Trigonal Cr2SbFeO6 from first principles

The starting structure is that of Mn2SbFeO6 (R3), with Mn replaced by Cr.

VASP relaxed the atoms and the lattice in PBE+U, with PBE PAW potentials (O, Cr_pv, Fe_pv, Sb), a 520 eV cutoff, Gaussian smearing of 0.05 eV, U = 3.7 eV on Cr d, U = 5.3 eV on Fe d and 5×5×5 k-points along the computed cell's own vectors. r2SCAN was run once at that geometry, with no U, from the same starting spins. Its potential for Cr has the 3p shell in the core. The spins are collinear and spin–orbit coupling is left out, so no moment has an orbital part. An atom's moment is the part within a sphere round it, so the atoms' moments needn't add up to the cell's. In a test, such moments on V to Ni lay typically 0.2 to 0.4 μB from measured ordered moments. In a test, a search of spin orders like the one below ended with antiparallel spins for three in four known antiferromagnets, and with parallel ones for seven in eight ferromagnets.

Computing times, on virtual CPUs of a shared server
Method | k-points | Work | Runs | Total CPU time
PBE+U (VASP) | 5×5×5 | 1 cell of 10 atoms, relaxed | 7 | 2.3 h
r2SCAN (VASP) | 5×5×5 | 1 cell of 10 atoms, fixed geometry | 1 | 10 min
A total includes any relaxation, mostly from another method's geometry, and further runs for band edges, spin states, other properties or references, whose cells and meshes can differ.

A machine-learned potential finds that the relaxed structure, once disturbed, distorts and gains about 14 meV per atom or more. In a metal, r2SCAN tends to overstate moments. The PBE+U formation energy is against the pure elements, each relaxed by the same method but with no U on Cr or Fe. It includes the fitted corrections of Wang et al. (2021) that the Materials Project uses: −0.687 eV for each O, −1.999 eV for each Cr and −2.256 eV for each Fe. In a test on known compounds, such values lay typically 0.05 eV per atom from measured enthalpies, and over 0.18 in one case of ten. It doesn't show whether the crystal is stable against other compounds.

The crystal is trigonal (R3). Its 10-atom cell in extended XYZ format, in Å:
10
Lattice="2.6458 1.5275 4.7055 -2.6458 1.5275 4.7055 0 -3.0551 4.7055" pbc="T T T"
O -1.957 -0.103 5.931
O 0.889 1.746 5.931
O 1.068 -1.643 5.931
O 1.923 0.132 8.192
O -0.847 -1.731 8.192
O -1.076 1.599 8.192
Cr 0 0 11.937
Cr 0 0 2.19
Fe 0 0 8.998
Sb 0 0 5.089

Spin moments in μB, in the same order of atoms:
PBE+U: −0.11 −0.11 −0.11 −0.07 −0.07 −0.07 2.90 2.94 3.74 −0.15
r2SCAN: −0.03 −0.03 −0.03 0.02 0.02 0.02 2.87 2.87 3.79 −0.09

Net spin moment of the 10-atom cell: PBE+U gives 9.13 μB, r2SCAN gives 9.67 μB
Formation energy: PBE+U gives −1.943 eV/atom
Volume: PBE+U gives 11.41 Å³ per atom

In PBE+U the state given has parallel spins, and no gap or one of under 0.1 eV. Its spins started with sizes of 4 μB on Cr and 5 μB on Fe. The crystal was first relaxed from a start with parallel spins, and two other patterns of signs were then tried at that geometry. The first state is the one given. The nearest other had antiparallel spins that don't cancel, with a net moment of 1.00 μB for this cell, and lay 214 meV per atom of Cr or Fe above it. An order that wasn't tried may lie lower. The relaxation kept the symmetry of the atoms and their starting spins. Any distortions of under 0.02 Å were then averaged out. r2SCAN reached another spin state than PBE+U did.